Hexagonal ZrRhGa from first principles

This crystal was built from ZrRhGa (P-62m) by relaxing it anew from a structure of space group P63/mmc.

Structure relaxed by r2SCAN in our DFT code. Relaxed separately: the hybrid HSE06 (our DFT code) and PBEsol (our DFT code).

Computing times, on virtual CPUs of a shared AMD EPYC server
Method | k-points | One run
r2SCAN (our DFT code) | 9×9×6 | 31 s on 1 CPU
PBEsol (our DFT code) | 9×9×6 | 28 s on 1 CPU
r2SCAN+SOC (our DFT code) | 9×9×6 | 55 s on 1 CPU
OFR2 (VASP) | 9×9×6 | not given
HSE06 (our DFT code) | 9×9×6 | 53 s on 6 CPUs
HISS (our DFT code) | 9×9×6 | 44 s on 6 CPUs
One run is the wall time to compute the 6-atom cell from scratch, at fixed geometry with those k-points, plus any analysis of its bands, orbitals and charges, which differs between methods.

A machine-learned potential finds that this structure, once disturbed, distorts and gains at least 36 meV per atom. HSE06 tends to make a metal's bands too wide and its moments too large, so a GGA is often nearer to measurement. The density of states is a broadened average over interpolated bands, and can be 20% or more from the value at the Fermi level itself.

Method | Formation energy (eV/atom) | Volume per atom (Å³) | Bulk modulus (GPa) | Density of states at E_F (states/eV per atom)
r2SCAN | −0.828 | 16.48 | 146 | 0.64
HSE06 | −0.925 | 16.29 | n/a | 0.45
PBEsol | −0.804 | 16.02 | 164 | 0.55

It has no band gap in r2SCAN, and the states at the Fermi level are mainly Zr d and Rh d. It has none in HSE06 or HISS either.

A sample of this composition has been made, with a cell that fits P-62m (Zumdick et al., 2002).

At 0 K, PBEsol finds no imaginary vibration at the zone centre, though the machine-learned potential SevenNet-l3i5 finds it unstable, with imaginary vibration at the zone centre (down to 46i cm⁻¹). In r2SCAN another structure, of space group P-62m, lies 76 meV/atom lower.

The crystal is hexagonal (P63/mmc). Its primitive cell in JSON:
{"lattice_angstrom": [[4.4578, 0.0, 0.0], [-2.2289, 3.8606, 0.0], [0.0, 0.0, 5.7466]], "species": ["Ga", "Ga", "Zr", "Zr", "Rh", "Rh"], "fractional": [[0.3333, 0.6667, 0.75], [0.6667, 0.3333, 0.25], [0.0, 0.0, 0.0], [0.0, 0.0, 0.5], [0.3333, 0.6667, 0.25], [0.6667, 0.3333, 0.75]]}